Crystal record: Cu2GaGe3 (P-4m2)

Cu2GaGe3 was built from Cu2GaAl3 (P-4m2) by replacing Al by Ge.

r2SCAN: meta-GGA DFT (our DFT code), gave the structure
PBEsol: plane-wave DFT (our DFT code), relaxed for itself

Computing times, on virtual CPUs of a shared AMD EPYC server
Method | k-points | One run
r2SCAN (our DFT code) | 9×9×6 | 58 s on 1 CPU
PBEsol (our DFT code) | 9×9×6 | 39 s on 1 CPU
r2SCAN+rVV10 (our DFT code) | 9×9×6 | 33 s on 1 CPU
HSE06 (our DFT code) | 7×7×5 | 51 s on 4 CPUs
One run is the wall time to compute the 6-atom cell from scratch, at fixed geometry with those k-points, plus any analysis of its bands, orbitals and charges, which differs between methods.

The plasma energy is the unscreened one, from the bands' slopes on the Fermi surface, which was sampled on a fine grid of its own, and not on the k-mesh. It is not the plasmon's energy, which is shifted by transitions between bands. Among metals that have been measured, Drude fits to optical data mostly come within 10% of such values for simple and noble metals. They are up to about 40% lower for transition metals and their compounds, and lower still for strongly correlated ones. The mean over directions is a root mean square. The resistivity is only the part that phonons cause in a perfect, ordered crystal, by the Boltzmann equation with harmonic phonons and no thermal expansion. In tests, half of 74 compounds measured 1.1 to 2 times r2SCAN's value, or 1.2 to 2.1 times PBEsol's, in part from their defects. A quarter measured more, carbides often several times as much, and a few about a third less than was computed. The mean over directions is the inverse of the mean conductivity, and is near a polycrystal's value.

Tetragonal, P-4m2 (No. 115), with a = 4.143 Å, c = 5.789 Å
Ge 1b (1/2, 1/2, 0), 1c (1/2, 1/2, 1/2), 1d (0, 0, 1/2)
Cu 2g (0, 1/2, 0.251)
Ga 1a (0, 0, 0)

At 0 K, PBEsol finds no imaginary vibration in a supercell of 108 atoms, though PBEsol in the program VASP finds it unstable against strain. In r2SCAN it is unstable against its elements.

Formation energy (eV/atom): r2SCAN gives 0.112, PBEsol gives 0.022
Volume per atom (Å³): r2SCAN gives 16.56, PBEsol gives 16.40
Resistivity from phonons at 300 K (mean over directions), in μΩ cm: PBEsol gives 12.91
Drude plasma energy (mean over directions), in eV: r2SCAN gives 7.46, PBEsol gives 7.50

It has no band gap in r2SCAN. It has none in HSE06 either.